Computed properties of TaNb2V3N6 (Pm)

The starting structure is that of NbN (P-6m2), with 1/2 of the Nb replaced by V and 1/6 of the Nb replaced by Ta in one ordered arrangement.

How was it computed?
VASP relaxed the cell in PBEsol, with PBE PAW potentials (N, V_sv, Nb_sv, Ta_pv), a 520 eV cutoff, Gaussian smearing of 0.1 eV. A copy was also relaxed with the machine-learned potential PET-OMat-S.

Computing times, on virtual CPUs of a shared server
Method | k-points | One run
PBEsol (VASP) | 6×12×5 | 2.7 min on 6 CPUs
PET-OMat-S | n/a | under 1 s on 1 CPU
One run is the wall time to compute the 12-atom cell from scratch, at fixed geometry with those k-points, plus any analysis of its bands, orbitals and charges, which differs between methods.

The density of states is a broadened average over interpolated bands, and can be 20% or more from the value at the Fermi level itself.

Where are the atoms?
The crystal is monoclinic (Pm). Its primitive cell in POSCAR format:
TaNb2V3N6
1.0
0 -1.2113 5.488
2.8442 0 0
0 7.367 0
N V Nb Ta
6 3 2 1
Direct
0.2253 0 0.8949
0.547 0.5 0.7172
0.8949 0 0.5495
0.2162 0.5 0.3863
0.5488 0 0.2203
0.8979 0.5 0.0661
0.2759 0 0.6061
0.9532 0 0.2783
0.2741 0.5 0.1138
0.9522 0.5 0.7789
0.6084 0 0.9476
0.6063 0.5 0.4409

What does the calculation predict?
Property | Method and value
Formation energy (eV/atom) | PBEsol gives −1.335, PET-OMat-S gives −1.150
Volume per atom (Å³) | PBEsol gives 9.58, PET-OMat-S gives 9.90
Bulk modulus (GPa) | PET-OMat-S gives 328
Density of states within 0.4 eV of E_F (states/eV per atom) | PBEsol gives 0.18

It has no band gap in PBEsol, and the states at the Fermi level are mainly V d and Nb d.

What is known of its stability?
At 0 K, PET-OMat-S finds no imaginary vibration in a supercell of 24 atoms.